CdHg3Zn4Se8 (R3m)

CdHg3Zn4Se8 was built from CdZnO2 (R3m; itself made from ZnO by substitution) by replacing O by Se, then replacing 75% of the Cd by Hg in an ordered pattern.

Method
The geometry is from PBE (our DFT code, 420 eV cutoff) under symmetry constraints. Single-point runs followed with the hybrid HSE06 (our DFT code). Values from the machine-learned potential MACE-MPA-0 follow a separate relaxation.

Computing times, on virtual CPUs of a shared Intel Xeon (Granite Rapids) server
Method | k-points | One run
PBE (our DFT code) | 4×4×4 | 3.9 min on 1 CPU
r2SCAN+rVV10 (our DFT code) | 4×4×4 | 91 s on 2 CPUs
HSE06 (our DFT code) | 3×3×3 | 3.7 min on 4 CPUs
MACE-MPA-0 | n/a | under 1 s on 1 CPU
One run is the wall time to compute the 16-atom cell from scratch, at fixed geometry with those k-points, plus any analysis of its bands, orbitals and charges, which differs between methods.

Spin-orbit coupling is left out of the properties listed below, though the crystal holds Hg.

Structure
data_CdHg3Zn4Se8
_symmetry_space_group_name_H-M 'R3m'
_symmetry_Int_Tables_number 160
_cell_length_a 8.445
_cell_length_b 8.445
_cell_length_c 20.878
_cell_angle_alpha 90
_cell_angle_beta 90
_cell_angle_gamma 120
loop_
_atom_site_label
_atom_site_fract_x
_atom_site_fract_y
_atom_site_fract_z
Se1 0.5 0 0.131
Se2 0 0 0.1292
Se3 0.3347 0.1673 0.2844
Se4 0 0 0.6176
Zn1 0.3317 0.1658 0.166
Zn2 0 0 0.4992
Hg1 0.0001 0.5001 0.0029
Cd1 0 0 0.0009

Zn has 4 Se at 2.47 to 2.55 Å; Cd has 4 Se at 2.64 to 2.68 Å; Hg has 4 Se at 2.67 Å.

Properties
Property | PBE | HSE06 | MACE-MPA-0
Band gap (eV) | 0.00 | 0.85 | n/a
Formation energy (eV/atom) | −0.483 | n/a | −0.492
Volume per atom (Å³) | 26.86 | n/a | 27.08
Bulk modulus (GPa) | 48 | n/a | 46

It has no band gap in PBE. Local-orbital LDA in the program SIESTA disagrees on the volume per atom, giving 24.44 Å³.

Stability
At 0 K, PBE finds no imaginary vibration at the zone centre.